WMoN2Cl2 (P-6m2)

The starting structure is that of MoS2 (P6_3/mmc), with half of the Mo replaced by W and S replaced by equal parts of N and Cl in one ordered arrangement.

How was it computed?
We optimised the atoms and lattice with plane-wave PBE+D3(BJ) in VASP, keeping the symmetry.

Computing times, on virtual CPUs of a shared server
Method | k-points | One run
PBE+D3(BJ) (VASP) | 14×14×3 | 1.9 min on 1 CPU
r2SCAN+rVV10 (VASP) | 14×14×3 | 2.8 min on 2 CPUs
One run is the wall time to compute the 6-atom cell from scratch, at fixed geometry with those k-points, plus any analysis of its bands, orbitals and charges, which differs between methods.

A machine-learned potential finds that this structure, once disturbed, distorts and gains at least 123 meV per atom. The density of states is a broadened average over interpolated bands, and can be 20% or more from the value at the Fermi level itself.

Where are the atoms?
The crystal is hexagonal, P-6m2 (No. 187), with a = 2.978 Å, c = 10.624 Å. Its sites are N 2h (1/3, 2/3, 0.1071); Cl 2i (2/3, 1/3, 0.3290); Mo 1e (2/3, 1/3, 0); W 1d (1/3, 2/3, 1/2).

What does the calculation predict?
Property | PBE+D3(BJ)
Formation energy (eV/atom) | 0.098
Volume per atom (Å³) | 13.60
Density of states at E_F (states/eV per atom) | 0.71

It has no band gap in PBE+D3(BJ). Local-orbital vdW-DF-cx in the program SIESTA disagrees on the formation energy, giving −0.277 eV/atom.

What is known of its stability?
In PBE+D3(BJ) it is unstable against its elements.